Relaxed structures: W2MoS9

Hydrostatic pressure was applied to W2MoS9. The atoms and the lattice relaxed at each pressure.

W2MoS9 (Cmmm), unstable to distortion according to a learned potential, relaxed in TPSS (VASP):
{"group": "Cmmm", "cell": {"a": 9.104, "b": 15.78, "c": 4.678}, "sites": [["Mo", "2b", 0, 0.5, 0], ["S", "2c", 0, 0.5, 0.5], ["S", "4f", 0.25, 0.25, 0.5], ["S", "4i", 0, 0.2123, 0], ["S", "8p", 0.1795, 0.3923, 0], ["W", "4e", 0.25, 0.25, 0]]}

W2MoS9 (Cmmm), at 0.5 GPa, relaxed in r2SCAN (VASP):
{"group": "Cmmm", "cell": {"a": 9.046, "b": 15.659, "c": 4.65}, "sites": [["Mo", "2b", 0, 0.5, 0], ["S", "2c", 0, 0.5, 0.5], ["S", "4f", 0.25, 0.25, 0.5], ["S", "4i", 0, 0.2099, 0], ["S", "8p", 0.181, 0.3929, 0], ["W", "4e", 0.25, 0.25, 0]]}

W2MoS9 (Cmmm), at 0.5 GPa, relaxed in PBEsol (GPAW):
{"group": "Cmmm", "cell": {"a": 9.015, "b": 15.599, "c": 4.627}, "sites": [["Mo", "2b", 0, 0.5, 0], ["S", "2c", 0, 0.5, 0.5], ["S", "4f", 0.25, 0.25, 0.5], ["S", "4i", 0, 0.2117, 0], ["S", "8p", 0.1789, 0.3925, 0], ["W", "4e", 0.25, 0.25, 0]]}

W2MoS9 (Cmmm), at 1 GPa, relaxed in r2SCAN (VASP):
{"group": "Cmmm", "cell": {"a": 9.025, "b": 15.623, "c": 4.641}, "sites": [["Mo", "2b", 0, 0.5, 0], ["S", "2c", 0, 0.5, 0.5], ["S", "4f", 0.25, 0.25, 0.5], ["S", "4i", 0, 0.2094, 0], ["S", "8p", 0.1815, 0.3931, 0], ["W", "4e", 0.25, 0.25, 0]]}

W2MoS9 (Cmmm), at 2 GPa, relaxed in r2SCAN (VASP):
{"group": "Cmmm", "cell": {"a": 8.986, "b": 15.552, "c": 4.624}, "sites": [["Mo", "2b", 0, 0.5, 0], ["S", "2c", 0, 0.5, 0.5], ["S", "4f", 0.25, 0.25, 0.5], ["S", "4i", 0, 0.2084, 0], ["S", "8p", 0.1825, 0.3935, 0], ["W", "4e", 0.25, 0.25, 0]]}

W2MoS9 (Cmmm), at 2 GPa, relaxed in TPSS (VASP):
{"group": "Cmmm", "cell": {"a": 9.019, "b": 15.628, "c": 4.643}, "sites": [["Mo", "2b", 0, 0.5, 0], ["S", "2c", 0, 0.5, 0.5], ["S", "4f", 0.25, 0.25, 0.5], ["S", "4i", 0, 0.2102, 0], ["S", "8p", 0.1817, 0.3932, 0], ["W", "4e", 0.25, 0.25, 0]]}
